Computed properties of Nb5Ti3N8 (P2/m)

Nb5Ti3N8 was derived from Nb5V3N8 (P2/m; itself made from NbN by substitution) by replacing V by Ti.

We optimised the atoms and lattice with plane-wave PBEsol in VASP, keeping the symmetry. For comparison we relaxed it with the machine-learned potential PET-OMat-S.

Computing times, on virtual CPUs of a shared server
Method | k-points | One run
PBEsol (VASP) | 6×10×3 | 3.2 min on 8 CPUs
r2SCAN (VASP) | 6×10×3 | 4.5 min on 8 CPUs
PET-OMat-S | n/a | under 1 s on 1 CPU
One run is the wall time to compute the 16-atom cell from scratch, at fixed geometry with those k-points, plus any analysis of its bands, orbitals and charges, which differs between methods.

A machine-learned potential finds that this structure, once disturbed, distorts and gains at least 16 meV per atom. The density of states is a broadened average over interpolated bands, and can be 20% or more from the value at the Fermi level itself.

{"space_group": "P2/m (No. 10)", "abc_angstrom": [5.3, 3.047, 10.128], "angles": [90, 100.41, 90], "sites": [["N", "2m", 0.3615, 0, 0.1272], ["N", "2m", 0.1281, 0, 0.3693], ["N", "2n", 0.1128, 0.5, 0.879], ["N", "2n", 0.6165, 0.5, 0.3701], ["Ti", "1a", 0, 0, 0], ["Ti", "2n", 0.2449, 0.5, 0.2488], ["Nb", "2m", 0.7493, 0, 0.2452], ["Nb", "1g", 0.5, 0, 0.5], ["Nb", "1e", 0.5, 0.5, 0], ["Nb", "1f", 0, 0.5, 0.5]]}

At 0 K, PET-OMat-S finds it unstable, with imaginary vibration at the zone centre (down to 192i cm⁻¹).

Formation energy (eV/atom): PBEsol gives −1.502, PET-OMat-S gives −1.248
Volume per atom (Å³): PBEsol gives 10.05, PET-OMat-S gives 10.50
Bulk modulus (GPa): PET-OMat-S gives 275
Density of states within 0.4 eV of E_F (states/eV per atom): PBEsol gives 0.44

It has no band gap in PBEsol, and the states at the Fermi level are mainly Nb d and Ti d. Local-orbital LDA in the program SIESTA disagrees on the formation energy, giving −1.963 eV/atom.

A sample of this composition has been made, with a cell that fits Fm-3m (Cimpoiasu et al., 2025).